Orthorhombic Mn2RuO4 from first principles

The starting structure is that of Ca2RuO4 (Cmce), with Ca replaced by Mn.

VASP relaxed the atoms and the lattice in PBE+U, with PBE PAW potentials (O, Mn_pv, Ru_pv), a 520 eV cutoff, Gaussian smearing of 0.05 eV, U = 3.9 eV on Mn d and 4×4×2 k-points along the computed cell's own vectors. r2SCAN was run once at that geometry, with no U, from the same starting spins. The spins are collinear and spin–orbit coupling is left out, so no moment has an orbital part. An atom's moment is the part within a sphere round it, so the atoms' moments needn't add up to the cell's. In a test, such moments on V to Ni lay typically 0.2 to 0.4 μB from measured ordered moments. In a test, a search of spin orders like the one below ended with antiparallel spins for three in four known antiferromagnets, and with parallel ones for seven in eight ferromagnets.

Computing times, on virtual CPUs of a shared Intel Xeon server
Method | k-points | Work | Runs | Total CPU time
PBE+U (VASP) | 4×4×2 | 1 cell of 28 atoms, relaxed | 17 | 9.3 h
r2SCAN (VASP) | 4×4×2 | 1 cell of 28 atoms, fixed geometry | 1 | 90 min
A total includes any relaxation, mostly from another method's geometry, and further runs for band edges, spin states, other properties or references, whose cells and meshes can differ.

A machine-learned potential finds that the relaxed structure, once disturbed, distorts and gains about 73 meV per atom or more. In a metal, r2SCAN tends to overstate moments. The PBE+U formation energy is against the pure elements, each relaxed by the same method but with no U on Mn. It includes the fitted corrections of Wang et al. (2021) that the Materials Project uses: −0.687 eV for each O and −1.668 eV for each Mn. In a test on known compounds, such values lay typically 0.05 eV per atom from measured enthalpies, and over 0.18 in one case of ten. It doesn't show whether the crystal is stable against other compounds.

The crystal is orthorhombic (Cmce). Its 28-atom cell in JSON:
{"lattice_angstrom": [[0.0, 5.2741, 0.0], [0.0, 0.0, -5.2711], [-11.7355, 0.0, 0.0]], "species": ["O", "O", "O", "O", "O", "O", "O", "O", "O", "O", "O", "O", "O", "O", "O", "O", "Mn", "Mn", "Mn", "Mn", "Mn", "Mn", "Mn", "Mn", "Ru", "Ru", "Ru", "Ru"], "fractional": [[0.0, 0.5, 0.6734], [0.0, 0.0, 0.8266], [0.0, 0.5, 0.3266], [0.0, 0.0, 0.1734], [0.3323, 0.3326, 0.5], [0.1677, 0.8326, 0.5], [0.6677, 0.6674, 0.5], [0.8323, 0.1674, 0.5], [0.5, 0.5, 0.1734], [0.5, 0.0, 0.3266], [0.5, 0.5, 0.8266], [0.5, 0.0, 0.6734], [0.8323, 0.3326, 0.0], [0.6677, 0.8326, 0.0], [0.1677, 0.6674, 0.0], [0.3323, 0.1674, 0.0], [0.0, 0.0, 0.3443], [0.0, 0.5, 0.1557], [0.0, 0.5, 0.8443], [0.0, 0.0, 0.6557], [0.5, 0.0, 0.8443], [0.5, 0.5, 0.6557], [0.5, 0.5, 0.3443], [0.5, 0.0, 0.1557], [0.0, 0.0, 0.0], [0.0, 0.5, 0.5], [0.5, 0.0, 0.5], [0.5, 0.5, 0.0]]}

Spin moments in μB, in the same order of atoms:
PBE+U: 0.02 −0.02 0.02 −0.02 −0.15 −0.15 −0.15 −0.15 −0.02 0.02 −0.02 0.02 0.15 0.15 0.15 0.15 4.59 −4.59 −4.59 4.59 −4.59 4.59 4.59 −4.59 1.37 −1.37 −1.37 1.37
r2SCAN: 0.03 −0.03 0.03 −0.03 −0.13 −0.13 −0.13 −0.13 −0.03 0.03 −0.03 0.03 0.13 0.13 0.13 0.13 4.49 −4.49 −4.49 4.49 −4.49 4.49 4.49 −4.49 1.42 −1.42 −1.42 1.42

Net spin moment of the 28-atom cell: PBE+U gives 0.00 μB, r2SCAN gives 0.00 μB
Formation energy: PBE+U gives −1.573 eV/atom
Volume: PBE+U gives 11.65 Å³ per atom

In PBE+U the state given has antiparallel spins that cancel, and no gap or one of under 0.1 eV. Its spins started with sizes of 5 μB on Mn and 2 μB on Ru. The cell was doubled to hold this order. The crystal was first relaxed from a start with parallel spins, and two other patterns of signs were then tried at that geometry. The lower lay 35 meV per atom of Mn or Ru below the first state, so it was relaxed in its turn and is the one given. The first had parallel spins, with a net moment of 46.35 μB for this cell. An order that wasn't tried may lie lower. The relaxation kept the symmetry of the atoms and their starting spins. Any distortions of under 0.02 Å were then averaged out.